Relaxed structures: Hf2TiSe4Te2

Sheets with different numbers of layers were taken from layered Hf2TiSe4Te2, stacked as in the bulk. Each sheet stands free in vacuum, and its atoms and in-plane lattice relaxed.

Hf2TiSe4Te2 (C2/m), relaxed in rVV10:
{"group": "C2/m", "cell": {"a": 14.706, "b": 3.788, "c": 9.057, "beta": 106.88}, "sites": [["Hf", "4i", 0.1591, 0.5, 0.3188], ["Se", "4i", 0.0271, 0.5, 0.8161], ["Se", "4i", 0.1843, 0, 0.1259], ["Te", "4i", 0.1331, 0, 0.5486], ["Ti", "2a", 0, 0, 0]]}

A sheet of Hf2TiSe4Te2 (C2/m), 1 layer, relaxed in r2SCAN+D3(BJ):
9
Lattice="3.7581 0 0 -1.879 9.7774 0 0 0 16.6488" pbc="T T F"
Te 0 4.389 6.503
Se 1.879 0.966 6.813
Se 1.879 7.69 6.827
Ti 0 0 8.324
Hf 1.879 3.132 8.295
Hf 0 6.645 8.354
Se 0 2.088 9.822
Se 0 8.811 9.836
Te 1.879 5.388 10.146

A sheet of Hf2TiSe4Te2 (C2/m), 1 layer, relaxed in rVV10:
9
Lattice="3.788 0 0 -1.894 9.8667 0 0 0 16.6488" pbc="T T F"
Te 0 4.435 6.472
Se 1.894 0.973 6.779
Se 1.894 7.758 6.794
Ti 0 0 8.324
Hf 1.894 3.153 8.29
Hf 0 6.714 8.359
Se 0 2.109 9.855
Se 0 8.894 9.87
Te 1.894 5.432 10.177

A sheet of Hf2TiSe4Te2 (C2/m), 2 layers, relaxed in r2SCAN+D3(BJ):
18
Lattice="3.7532 0 0 -1.8766 9.7684 0 0 0 23.1104" pbc="T T F"
Te 0 4.385 6.494
Se 1.877 0.972 6.814
Se 1.877 7.704 6.812
Ti 0 0.011 8.334
Hf 1.877 3.132 8.294
Hf 0 6.648 8.331
Se 0 2.098 9.836
Se 0 8.808 9.831
Te 1.877 5.392 10.115
Te 1.877 7.856 12.995
Se 1.877 1.381 13.274
Se 0 4.439 13.279
Hf 0 0.347 14.816
Ti 1.877 3.468 14.776
Hf 0 6.6 14.779
Se 0 2.507 16.296
Se 1.877 5.543 16.298
Te 0 8.863 16.617

A sheet of Hf2TiSe4Te2 (C2/m), 2 layers, relaxed in rVV10:
18
Lattice="3.7866 0 0 -1.8933 9.8668 0 0 0 23.1104" pbc="T T F"
Te 0 4.439 6.46
Se 1.893 0.99 6.78
Se 1.893 7.793 6.773
Ti 0 0.023 8.335
Hf 1.893 3.164 8.29
Hf 0 6.732 8.326
Se 0 2.13 9.873
Se 0 8.906 9.863
Te 1.893 5.453 10.139
Te 1.893 7.928 12.972
Se 1.893 1.384 13.237
Se 0 4.475 13.247
Hf 0 0.35 14.82
Ti 1.893 3.491 14.776
Hf 0 6.649 14.785
Se 0 2.524 16.331
Se 1.893 5.588 16.337
Te 0 8.942 16.65
